Relaxed structures: W3VS8

A uniaxial stress strained W3VS8 along [100]. Positive strain is tensile. Indices refer to the conventional cell of the ordered crystal (Imm2). On the hexagonal axes of the simpler crystal in which V and W aren't told apart, [100] is of the type <11-20>. The atoms and the rest of the lattice relaxed, so that the only stress is the imposed one.

W3VS8 (Imm2), -0.5% uniaxial strain along [100], relaxed in PBE+D3(BJ) (VASP):
{"group": "Imm2", "cell": {"a": 3.135, "b": 23.859, "c": 5.469}, "sites": [["S", "4d", 0, 0.0641, 0.66], ["S", "4d", 0, 0.184, 0.3329], ["S", "4d", 0, 0.3161, 0.3336], ["S", "4d", 0, 0.4367, 0.6738], ["V", "2a", 0, 0, 0.3303], ["W", "2b", 0, 0.5, 0.3367], ["W", "4d", 0, 0.2499, 0.6662]]}

W3VS8 (Imm2), +0.5% uniaxial strain along [100], relaxed in PBE+D3(BJ) (VASP):
{"group": "Imm2", "cell": {"a": 3.167, "b": 23.829, "c": 5.457}, "sites": [["S", "4d", 0, 0.0639, 0.6611], ["S", "4d", 0, 0.1841, 0.332], ["S", "4d", 0, 0.316, 0.3327], ["S", "4d", 0, 0.4368, 0.6747], ["V", "2a", 0, 0, 0.3305], ["W", "2b", 0, 0.5, 0.3368], ["W", "4d", 0, 0.2499, 0.666]]}

W3VS8 (Imm2), +1% uniaxial strain along [100], relaxed in PBE+D3(BJ) (VASP):
{"group": "Imm2", "cell": {"a": 3.183, "b": 23.815, "c": 5.451}, "sites": [["S", "4d", 0, 0.0639, 0.6616], ["S", "4d", 0, 0.1842, 0.3315], ["S", "4d", 0, 0.3159, 0.3322], ["S", "4d", 0, 0.4368, 0.6751], ["V", "2a", 0, 0, 0.3307], ["W", "2b", 0, 0.5, 0.3369], ["W", "4d", 0, 0.2499, 0.6659]]}

W3VS8 (Imm2), +1% uniaxial strain along [100], other dimensions held, relaxed in PBE+D3(BJ) (VASP):
{"group": "Imm2", "cell": {"a": 3.183, "b": 23.844, "c": 5.463}, "sites": [["S", "4d", 0, 0.0638, 0.6615], ["S", "4d", 0, 0.1843, 0.3317], ["S", "4d", 0, 0.3158, 0.3323], ["S", "4d", 0, 0.4369, 0.6749], ["V", "2a", 0, 0, 0.3306], ["W", "2b", 0, 0.5, 0.3369], ["W", "4d", 0, 0.2499, 0.6659]]}
